Trigonal Sc2SiTe from first principles

The starting structure is a calculated one from the Alexandria database (agm003184508).

The geometry is from r2SCAN (our DFT code, 500 eV cutoff) under symmetry constraints. Values from PBEsol (our DFT code) and the machine-learned potential PET-MAD-S 1.6 follow a separate relaxation.

Computing times, on virtual CPUs of a shared AMD EPYC server
Method | k-points | One run
r2SCAN (our DFT code) | 12×12×12 | 54 s on 1 CPU
r2SCAN (VASP) | 12×12×12 | not given
PBEsol (our DFT code) | 12×12×12 | 37 s on 1 CPU
r2SCAN+SOC (our DFT code) | 12×12×12 | 2.7 min on 2 CPUs
HSE06 (our DFT code) | 11×11×11 | 39 s on 12 CPUs
PET-MAD-S 1.6 | n/a | under 1 s on 1 CPU
One run is the wall time to compute the 4-atom cell from scratch, at fixed geometry with those k-points, plus any analysis of its bands, orbitals and charges, which differs between methods.

The Fermi velocity is from interpolated bands, which at times puts it 10 to 20% too low. The density of states is a broadened average over interpolated bands, and can be 20% or more from the value at the Fermi level itself.

The crystal is trigonal (R-3m). Its primitive cell in extended XYZ format, in Å:
4
Lattice="1.9966 3.4582 0 -1.9966 3.4582 0 0 -2.3055 6.7088" pbc="T T T"
Si 0 0 0
Sc 0 0 5.259
Sc 0 4.611 1.45
Te 0 2.305 3.354

At 0 K, PBEsol finds no imaginary vibration at the zone centre.

Property | Method and value
Formation energy (eV/atom) | r2SCAN gives −1.092, PBEsol gives −0.984, PET-MAD-S 1.6 gives −1.079
Volume per atom (Å³) | r2SCAN gives 23.16, PBEsol gives 22.16, PET-MAD-S 1.6 gives 23.14
Bulk modulus (GPa) | PBEsol gives 74, PET-MAD-S 1.6 gives 62
Density of states at E_F (states/eV per atom) | r2SCAN gives 0.15, PBEsol gives 0.22
Shear modulus (GPa) | PBEsol gives 40, PET-MAD-S 1.6 gives 45
Debye temperature from elasticity (K) | PBEsol gives 349, PET-MAD-S 1.6 gives 370
Highest phonon at Γ (cm⁻¹) | PBEsol gives 322, PET-MAD-S 1.6 gives 319
Mean Fermi velocity (10⁵ m/s) | r2SCAN gives 5.7, PBEsol gives 5.8

It has no band gap in r2SCAN, and the states at the Fermi level are mainly Sc d. It has none in HSE06 either.